Relaxed structures: FeNi3Si2

Hydrostatic pressure was applied to FeNi3Si2. The atoms and the lattice relaxed at each pressure.

FeNi3Si2 (P-3m1), at 3 GPa, spin-polarized, relaxed in PBE (VASP):
{"group": "P-3m1", "cell": {"a": 3.878, "c": 4.973}, "sites": [["Fe", "1b", 0, 0, 0.5], ["Ni", "1a", 0, 0, 0], ["Ni", "2d", "1/3", "2/3", 0.2284], ["Si", "2d", "1/3", "2/3", 0.7242]]}

FeNi3Si2 (P-3m1), at 6 GPa, spin-polarized, relaxed in PBE (VASP):
{"group": "P-3m1", "cell": {"a": 3.862, "c": 4.945}, "sites": [["Fe", "1b", 0, 0, 0.5], ["Ni", "1a", 0, 0, 0], ["Ni", "2d", "1/3", "2/3", 0.2276], ["Si", "2d", "1/3", "2/3", 0.7232]]}

FeNi3Si2 (P-3m1), at 12 GPa, spin-polarized, relaxed in PBE (VASP):
{"group": "P-3m1", "cell": {"a": 3.834, "c": 4.896}, "sites": [["Fe", "1b", 0, 0, 0.5], ["Ni", "1a", 0, 0, 0], ["Ni", "2d", "1/3", "2/3", 0.2261], ["Si", "2d", "1/3", "2/3", 0.7216]]}
